Relaxed structures: BaGa4O7

In BaGa4O7, one Ga atom in 16 (site 1 of 2) was replaced by Al or Cd. All runs used one cell of 48 atoms, in which the atoms and the lattice relaxed.

BaGa4O7 (Pmn21), relaxed in r2SCAN+rVV10:
{"group": "Pmn2_1", "cell": {"a": 12.99, "b": 5.196, "c": 4.922}, "sites": [["Ba", "2a", 0, 0.8136, 0.0313], ["Ga", "4b", 0.1166, 0.3203, 0.5212], ["Ga", "4b", 0.2487, 0.81, 0.531], ["O", "2a", 0, 0.1633, 0.6329], ["O", "4b", 0.1254, 0.285, 0.1504], ["O", "4b", 0.1261, 0.6613, 0.6064], ["O", "4b", 0.2349, 0.1522, 0.6545]]}

BaGa4O7 (Pmn21), relaxed in HSEsol:
{"group": "Pmn2_1", "cell": {"a": 13.087, "b": 5.221, "c": 4.961}, "sites": [["Ba", "2a", 0, 0.8363, 0.0035], ["Ga", "4b", 0.1174, 0.3238, 0.5196], ["Ga", "4b", 0.2488, 0.8155, 0.5314], ["O", "2a", 0, 0.1822, 0.6354], ["O", "4b", 0.1273, 0.2703, 0.158], ["O", "4b", 0.1293, 0.6602, 0.605], ["O", "4b", 0.2302, 0.149, 0.6623]]}

Al substituting for Ga (site 1 of 2) in BaGa4O7 (Pmn21), 1 in 16, relaxed in HSE06:
48
Lattice="0.0022 -5.2917 -5.0495 -0.0058 5.2904 -5.0482 13.2509 -0.0101 0.0048" pbc="T T T"
O 9.637 -0.783 -9.25
O 3.604 -0.778 -9.244
Ba 6.63 0.825 -7.636
Al 1.573 1.705 -7.478
Ga 11.713 1.716 -7.492
Ga 3.275 -0.95 -7.408
Ga 9.962 -0.971 -7.414
O 11.524 -1.816 -7.057
O 1.734 -1.821 -7.028
O 0.052 1.092 -6.903
O 8.334 -1.396 -6.75
O 4.908 -1.347 -6.743
O 2.922 0.776 -6.72
O 10.271 0.759 -6.721
Ba -0.002 -0.781 -5.126
Ba 0.011 4.412 -5.13
Ga 5.051 -1.712 -4.959
Ga 8.193 -1.727 -4.959
Ga 5.052 3.57 -4.956
Ga 8.184 3.561 -4.955
Ga 3.313 -4.329 -4.874
Ga 9.934 -4.336 -4.886
Ga 3.303 0.969 -4.891
Ga 9.933 0.961 -4.889
O 4.881 -3.481 -4.548
O 8.374 -3.489 -4.527
O 4.872 1.802 -4.546
O 8.366 1.796 -4.537
O 6.625 -1.035 -4.361
O 6.62 4.259 -4.356
O 11.563 -3.914 -4.23
O 3.603 -0.765 -4.198
O 9.641 -0.776 -4.203
O 1.687 1.413 -4.212
O 11.556 1.401 -4.223
O 1.724 -3.91 -4.138
Ba 6.625 0.804 -2.586
Ga 3.288 -0.984 -2.362
Ga 9.95 -0.973 -2.365
Ga 1.554 1.712 -2.417
Ga 11.686 1.707 -2.424
O 1.768 -1.898 -2.022
O 11.511 -1.814 -2.005
O 13.242 0.989 -1.83
O 4.923 -1.388 -1.7
O 8.324 -1.407 -1.702
O 2.978 0.742 -1.653
O 10.228 0.767 -1.678

Al substituting for Ga (site 1 of 2) in BaGa4O7 (Pmn21), 1 in 16, relaxed in PBEsol:
48
Lattice="0.0033 -5.2218 -4.9775 -0.0061 5.2219 -4.9776 13.1137 -0.0118 0.0038" pbc="T T T"
O 3.499 -0.808 -9.159
O 9.607 -0.811 -9.165
Ba 6.564 0.871 -7.423
Al 1.545 1.678 -7.37
Ga 11.6 1.687 -7.378
Ga 3.244 -0.961 -7.302
Ga 9.858 -0.981 -7.308
O 1.663 -1.768 -6.905
O 11.458 -1.764 -6.936
O 0.048 0.998 -6.79
O 4.9 -1.382 -6.692
O 8.207 -1.426 -6.699
O 2.96 0.801 -6.667
O 10.088 0.788 -6.674
Ba 0.011 4.306 -4.953
Ga 5.013 -1.686 -4.88
Ga 8.096 -1.699 -4.883
Ba 13.108 -0.838 -4.945
Ga 5.013 3.528 -4.88
Ga 8.086 3.521 -4.881
Ga 3.285 -4.253 -4.803
Ga 9.83 -4.259 -4.815
Ga 3.274 0.978 -4.819
Ga 9.826 0.97 -4.82
O 4.886 -3.464 -4.455
O 4.88 1.748 -4.46
O 8.223 1.744 -4.453
O 8.235 -3.472 -4.442
O 6.559 -0.935 -4.291
O 6.551 4.29 -4.289
O 11.483 -3.819 -4.213
O 3.497 -0.793 -4.183
O 9.612 -0.804 -4.188
O 1.632 1.44 -4.195
O 11.473 1.426 -4.205
O 1.665 -3.823 -4.125
Ba 6.557 0.853 -2.446
Ga 1.526 1.686 -2.377
Ga 11.578 1.679 -2.383
Ga 3.253 -0.991 -2.327
Ga 9.848 -0.983 -2.329
O 1.694 -1.843 -1.972
O 11.444 -1.763 -1.957
O 13.107 0.89 -1.798
O 4.911 -1.418 -1.72
O 8.197 -1.433 -1.722
O 3.024 0.776 -1.678
O 10.054 0.794 -1.7

Al substituting for Ga (site 1 of 2) in BaGa4O7 (Pmn21), 1 in 16, relaxed in r2SCAN+rVV10:
48
Lattice="0.0025 -5.1853 -4.9207 -0.0049 5.1842 -4.9196 12.9909 -0.0092 0.0031" pbc="T T T"
O 3.436 -0.805 -9.075
Al 1.526 1.653 -7.287
Ga 11.5 1.658 -7.287
Ga 3.21 -0.975 -7.222
Ga 9.771 -0.993 -7.228
Ba 6.503 0.963 -7.222
O 11.369 -1.759 -6.858
O 1.631 -1.764 -6.824
O 0.054 0.934 -6.723
O 8.131 -1.479 -6.643
O 4.853 -1.442 -6.636
O 2.961 0.797 -6.619
O 9.966 0.783 -6.622
Ga 3.256 -4.208 -4.754
Ga 9.735 -4.21 -4.765
Ga 4.972 -1.657 -4.816
Ga 8.013 -1.669 -4.82
Ba 12.987 -0.922 -4.766
Ga 3.244 0.991 -4.774
Ga 9.732 0.983 -4.772
Ga 4.973 3.521 -4.815
Ga 8.005 3.517 -4.814
Ba 0.01 4.169 -4.789
O 4.852 -3.431 -4.402
O 8.142 -3.438 -4.394
O 4.851 1.743 -4.42
O 8.13 1.742 -4.412
O 6.497 -0.858 -4.266
O 6.49 4.329 -4.259
O 11.376 -3.731 -4.187
O 3.434 -0.784 -4.161
O 9.548 -0.795 -4.164
O 1.62 1.494 -4.161
O 11.365 1.476 -4.173
O 9.545 4.38 -4.161
O 1.644 -3.742 -4.103
Ga 3.222 -0.999 -2.308
Ga 9.755 -0.99 -2.31
Ba 6.495 0.945 -2.309
Ga 1.507 1.657 -2.337
Ga 11.477 1.65 -2.344
O 1.664 -1.837 -1.958
O 11.348 -1.757 -1.944
O 12.986 0.812 -1.808
O 4.867 -1.466 -1.72
O 8.117 -1.476 -1.72
O 3.03 0.772 -1.682
O 9.931 0.79 -1.702

Cd substituting for Ga (site 1 of 2) in BaGa4O7 (Pmn21), 1 in 16, spin-polarized, relaxed in HSE06:
48
Lattice="-0.1164 -5.4331 -5.0105 0.0056 5.3809 -4.9544 13.3493 0.1576 0.1462" pbc="T T T"
O 9.56 -0.692 -9.1
O 3.583 -0.709 -9.044
Ba 6.507 0.74 -7.403
Ga 9.857 -0.925 -7.278
Ga 11.624 1.749 -7.309
Ga 3.292 -0.95 -7.196
O 11.386 -1.857 -7.054
O 13.09 0.733 -6.959
O 1.726 -1.817 -6.91
Cd 1.309 1.876 -6.721
O 4.907 -1.514 -6.584
O 8.245 -1.331 -6.595
O 3.24 0.801 -6.59
O 10.159 0.808 -6.579
Ba 13.019 -1.121 -5.091
Ga 3.357 -4.372 -4.786
Ga 9.813 -4.339 -4.832
Ga 5.051 -1.728 -4.771
Ga 8.152 -1.698 -4.803
Ga 3.461 1.003 -4.763
Ga 5.107 3.685 -4.786
Ga 8.262 3.688 -4.796
Ga 9.953 0.986 -4.727
Ba 13.317 4.996 -4.694
O 8.248 -3.496 -4.51
O 4.87 -3.499 -4.363
O 4.979 1.916 -4.36
O 1.64 -3.814 -4.26
O 8.488 1.949 -4.282
O 11.403 -3.759 -4.181
O 6.602 -0.953 -4.225
O 1.818 1.6 -4.225
O 6.685 4.405 -4.246
O 9.652 -0.772 -4.099
O 11.65 1.27 -4.126
O 3.626 -0.721 -4.042
Ba 6.641 0.873 -2.392
Ga 11.781 1.802 -2.391
Ga 1.647 1.871 -2.425
Ga 10.049 -0.955 -2.263
Ga 3.256 -0.865 -2.206
O 11.58 -1.863 -1.901
O 1.645 -1.467 -1.722
O 0.046 1.326 -1.74
O 8.406 -1.355 -1.626
O 4.902 -1.31 -1.599
O 10.389 0.787 -1.61
O 3.099 0.954 -1.607

Cd substituting for Ga (site 1 of 2) in BaGa4O7 (Pmn21), 1 in 16, spin-polarized, relaxed in PBEsol:
48
Lattice="-0.1816 -5.3582 -4.9363 0.0863 5.3099 -4.8854 13.1295 0.3376 0.1253" pbc="T T T"
O 3.387 -0.648 -8.996
Ga 9.717 -0.809 -7.165
Ba 6.355 0.916 -7.198
Ga 11.473 1.847 -7.179
Ga 3.229 -0.907 -7.124
O 11.288 -1.673 -6.914
O 1.623 -1.719 -6.833
O 12.919 0.804 -6.759
Cd 1.311 1.861 -6.829
O 4.852 -1.538 -6.578
O 3.305 0.872 -6.568
O 8.078 -1.233 -6.543
O 9.946 0.968 -6.521
Ba 12.854 -1.079 -4.83
Ga 9.61 -4.159 -4.747
Ga 3.116 -4.147 -4.66
Ga 4.951 -1.633 -4.734
Ga 7.988 -1.552 -4.728
Ga 3.42 1.119 -4.736
Ga 5.07 3.748 -4.723
Ga 8.155 3.78 -4.722
Ga 9.787 1.107 -4.65
Ba 0.255 4.709 -4.578
O 8.021 -3.354 -4.4
O 4.724 -3.393 -4.29
O 1.775 1.783 -4.251
O 4.961 1.974 -4.277
O 1.425 -3.621 -4.163
O 6.447 -0.743 -4.198
O 8.289 2.025 -4.204
O 6.603 4.58 -4.203
O 11.239 -3.607 -4.138
O 9.545 -0.683 -4.084
O 3.481 -0.641 -4.069
O 11.507 1.387 -4.108
O 9.656 4.744 -4.072
Ga 1.644 1.882 -2.41
Ga 11.638 1.897 -2.358
Ba 6.508 1.041 -2.259
Ga 3.241 -0.814 -2.214
Ga 9.889 -0.819 -2.225
O 11.467 -1.675 -1.905
O 1.602 -1.437 -1.805
O 4.876 -1.355 -1.661
O 0.12 1.151 -1.716
O 8.222 -1.218 -1.639
O 3.118 0.998 -1.616
O 10.164 0.96 -1.635

Cd substituting for Ga (site 1 of 2) in BaGa4O7 (Pmn21), 1 in 16, spin-polarized, relaxed in r2SCAN:
48
Lattice="-0.0996 -5.3444 -4.8923 0.0637 5.3447 -4.8949 13.1518 0.2088 0.0443" pbc="T T T"
O 3.486 -0.661 -9.009
O 9.548 -0.632 -9.009
Ga 3.304 -0.934 -7.151
Ga 9.784 -0.859 -7.17
Ba 6.477 0.963 -7.191
Ga 11.518 1.799 -7.189
O 1.697 -1.734 -6.869
O 11.335 -1.731 -6.879
O 12.94 0.726 -6.821
Cd 1.381 1.84 -6.821
O 4.904 -1.58 -6.583
O 8.153 -1.319 -6.562
O 3.36 0.837 -6.586
O 9.983 0.918 -6.544
Ba 13.019 -1.06 -4.819
Ga 3.46 1.071 -4.756
Ga 5.084 3.727 -4.774
Ga 8.165 3.729 -4.768
Ga 3.235 -4.216 -4.671
Ga 9.69 -4.213 -4.744
Ga 5.016 -1.664 -4.746
Ga 8.049 -1.599 -4.748
Ga 9.819 1.065 -4.681
Ba 0.09 4.676 -4.646
O 8.102 -3.402 -4.438
O 4.817 -3.427 -4.31
O 1.785 1.656 -4.273
O 4.974 1.961 -4.314
O 8.313 1.977 -4.261
O 6.621 4.545 -4.272
O 1.543 -3.664 -4.165
O 6.516 -0.792 -4.219
O 11.3 -3.647 -4.133
O 3.543 -0.681 -4.098
O 9.588 -0.716 -4.098
O 11.517 1.41 -4.138
Ga 1.628 1.847 -2.439
Ga 11.633 1.844 -2.37
Ga 3.241 -0.855 -2.256
Ga 9.919 -0.912 -2.254
Ba 6.552 1.056 -2.261
O 11.486 -1.762 -1.877
O 1.577 -1.45 -1.932
O 4.859 -1.413 -1.689
O 8.271 -1.378 -1.679
O 10.181 0.862 -1.664
O 3.098 0.951 -1.65
O 0.101 1.169 -1.721

Cd substituting for Ga (site 1 of 2) in BaGa4O7 (Pmn21), 1 in 16, spin-polarized, relaxed in r2SCAN+rVV10:
48
Lattice="-0.0709 -5.3075 -4.8145 0.0501 5.3136 -4.8236 13.0426 0.1567 0.0232" pbc="T T T"
O 3.437 -0.695 -8.917
Ga 3.282 -0.951 -7.054
Ga 9.731 -0.899 -7.064
Ga 11.435 1.758 -7.073
Ba 6.465 1.002 -7.027
O 1.665 -1.727 -6.771
O 11.291 -1.742 -6.756
O 12.826 0.651 -6.716
Cd 1.376 1.813 -6.702
O 4.887 -1.608 -6.52
O 8.093 -1.391 -6.503
O 3.371 0.831 -6.532
O 9.866 0.898 -6.484
Ga 9.63 -4.203 -4.67
Ga 4.997 -1.669 -4.68
Ga 7.992 -1.613 -4.678
Ba 12.951 -1.072 -4.661
Ga 3.455 1.055 -4.699
Ga 5.045 3.696 -4.708
Ga 8.08 3.676 -4.697
Ga 3.233 -4.2 -4.593
Ga 9.729 1.047 -4.617
Ba 0.048 4.589 -4.525
O 8.033 -3.415 -4.361
O 4.83 -3.435 -4.254
O 4.974 1.927 -4.26
O 6.479 -0.759 -4.176
O 1.768 1.637 -4.245
O 8.205 1.923 -4.198
O 6.565 4.561 -4.241
O 1.54 -3.647 -4.107
O 11.245 -3.625 -4.095
O 9.555 -0.751 -4.072
O 3.492 -0.71 -4.082
O 11.428 1.441 -4.119
O 9.598 4.633 -4.096
Ga 1.601 1.813 -2.404
Ga 11.532 1.798 -2.33
Ga 9.841 -0.956 -2.223
Ga 3.21 -0.874 -2.233
Ba 6.502 1.06 -2.163
O 1.53 -1.439 -1.949
O 11.424 -1.769 -1.842
O 4.83 -1.458 -1.702
O 8.195 -1.477 -1.695
O 10.045 0.837 -1.678
O 3.099 0.94 -1.658
O 0.093 1.082 -1.708

Cd substituting for Ga (site 1 of 2) in BaGa4O7 (Pmn21), 1 in 16, spin-polarized, relaxed in HSEsol:
48
Lattice="-0.1129 -5.3402 -4.8859 0.0248 5.3121 -4.8568 13.1654 0.1765 0.1141" pbc="T T T"
O 3.496 -0.694 -8.901
O 9.487 -0.661 -8.939
Ba 6.432 0.823 -7.176
Ga 3.266 -0.938 -7.061
Ga 9.744 -0.884 -7.121
Ga 11.495 1.754 -7.139
O 11.278 -1.777 -6.881
O 1.693 -1.759 -6.765
O 12.925 0.703 -6.809
Cd 1.319 1.83 -6.631
O 4.873 -1.53 -6.488
O 8.13 -1.312 -6.488
O 3.274 0.823 -6.509
O 9.991 0.861 -6.473
Ba 12.889 -1.118 -4.884
Ga 3.283 -4.263 -4.65
Ga 9.675 -4.231 -4.717
Ga 5.001 -1.68 -4.672
Ga 8.036 -1.635 -4.694
Ga 3.442 1.026 -4.687
Ga 5.061 3.664 -4.708
Ga 8.151 3.666 -4.703
Ga 9.82 1.01 -4.627
Ba 13.165 4.889 -4.563
O 8.101 -3.425 -4.403
O 4.82 -3.438 -4.263
O 4.955 1.909 -4.267
O 1.578 -3.696 -4.154
O 6.512 -0.846 -4.151
O 1.793 1.622 -4.19
O 8.349 1.94 -4.176
O 6.604 4.444 -4.198
O 11.266 -3.645 -4.104
O 11.518 1.304 -4.076
O 9.566 -0.756 -4.047
O 3.545 -0.704 -4.014
Ga 1.621 1.844 -2.388
Ba 6.551 0.943 -2.263
Ga 11.634 1.798 -2.338
Ga 3.207 -0.863 -2.187
Ga 9.921 -0.934 -2.218
O 11.463 -1.796 -1.839
O 1.586 -1.453 -1.765
O 0.065 1.259 -1.677
O 8.281 -1.371 -1.633
O 4.845 -1.348 -1.628
O 10.206 0.82 -1.619
O 3.072 0.944 -1.596
